Relaxed structures: Cs2Mn3Te4

In Cs2Mn3Te4, one Te atom in 16 was replaced by As or Bi. All runs used one cell of 36 atoms, in which the atoms and the lattice relaxed.

Cs2Mn3Te4 (Ibam), spin-polarized, not the ground state, relaxed in r2SCAN:
{"group": "Ibam", "cell": {"a": 6.634, "b": 13.014, "c": 15.572}, "sites": [["Cs", "8j", 0.2334, 0.378, 0], ["Mn", "4a", 0, 0, 0.25], ["Mn", "8g", 0, 0.2648, 0.25], ["Te", "16k", 0.2279, 0.1307, 0.1483]]}

As substituting for Te in Cs2Mn3Te4 (Ibam), 1 in 16, spin-polarized, not the ground state, relaxed in r2SCAN:
36
Lattice="-3.2725 6.4409 7.8028 3.2594 -6.4357 7.7922 13.1716 0.0541 -0.0114" pbc="T T T"
Te 1.572 -1.766 2.342
Te 8.041 -1.661 2.291
Te 5.096 1.723 2.296
Te 11.702 1.701 2.308
Mn 3.335 -3.118 3.942
Mn 9.83 -2.995 3.877
Mn 0.035 -0.043 3.902
Mn 6.577 0.021 3.905
Mn 3.308 3.061 3.893
Mn 9.903 3.098 3.888
Te 5.069 -1.654 5.501
Te 11.655 -1.648 5.462
Te 1.528 1.67 5.476
Te 8.11 1.722 5.471
Cs 5.038 -4.857 7.795
Cs 11.589 -4.823 7.802
Cs 1.725 -1.524 7.842
Cs 8.328 -1.531 7.77
Cs 4.795 1.611 7.826
Cs 11.468 1.609 7.789
Cs 1.562 4.844 7.825
Cs 8.146 4.895 7.785
Te 5.046 -1.646 10.092
Te 11.676 -1.586 10.117
Te 8.091 1.709 10.1
As 1.399 1.803 10.206
Mn 0.104 0.163 11.607
Mn 3.134 2.98 11.593
Mn 3.28 -3.025 11.69
Mn 9.872 -2.964 11.674
Mn 6.557 0.038 11.686
Mn 9.889 3.035 11.707
Te 1.497 -1.614 13.232
Te 4.997 1.721 13.218
Te 8.063 -1.64 13.282
Te 11.663 1.706 13.323

Bi substituting for Te in Cs2Mn3Te4 (Ibam), 1 in 16, spin-polarized, not the ground state, relaxed in r2SCAN:
36
Lattice="-3.2866 6.5122 7.8002 3.2561 -6.4724 7.7533 13.2505 0.0822 -0.026" pbc="T T T"
Te 1.583 -1.758 2.349
Te 8.135 -1.569 2.276
Te 5.078 1.756 2.31
Te 11.781 1.767 2.297
Mn 9.911 -2.968 3.846
Mn 3.378 -3.182 3.913
Mn 0.053 -0.012 3.899
Mn 6.602 0.072 3.895
Mn 3.301 3.115 3.917
Mn 9.945 3.131 3.858
Te 11.718 -1.599 5.42
Te 5.074 -1.608 5.482
Te 1.504 1.735 5.506
Te 8.148 1.774 5.453
Cs 5.039 -4.861 7.734
Cs 11.635 -4.815 7.736
Cs 1.736 -1.611 7.718
Cs 11.448 1.653 7.741
Cs 8.337 -1.512 7.752
Cs 4.909 1.666 7.76
Cs 1.583 4.99 7.787
Cs 8.205 4.992 7.79
Te 11.656 -1.629 10.037
Te 5.052 -1.614 10.085
Bi 1.65 1.559 10.099
Te 8.139 1.782 10.084
Mn 3.263 -3.014 11.649
Mn 9.866 -2.973 11.633
Mn 6.586 0.092 11.642
Mn 13.119 0.125 11.609
Mn 3.289 3.211 11.635
Mn 9.947 3.145 11.668
Te 1.445 -1.624 13.184
Te 8.082 -1.607 13.234
Te 5.075 1.81 13.203
Te 11.688 1.779 13.294
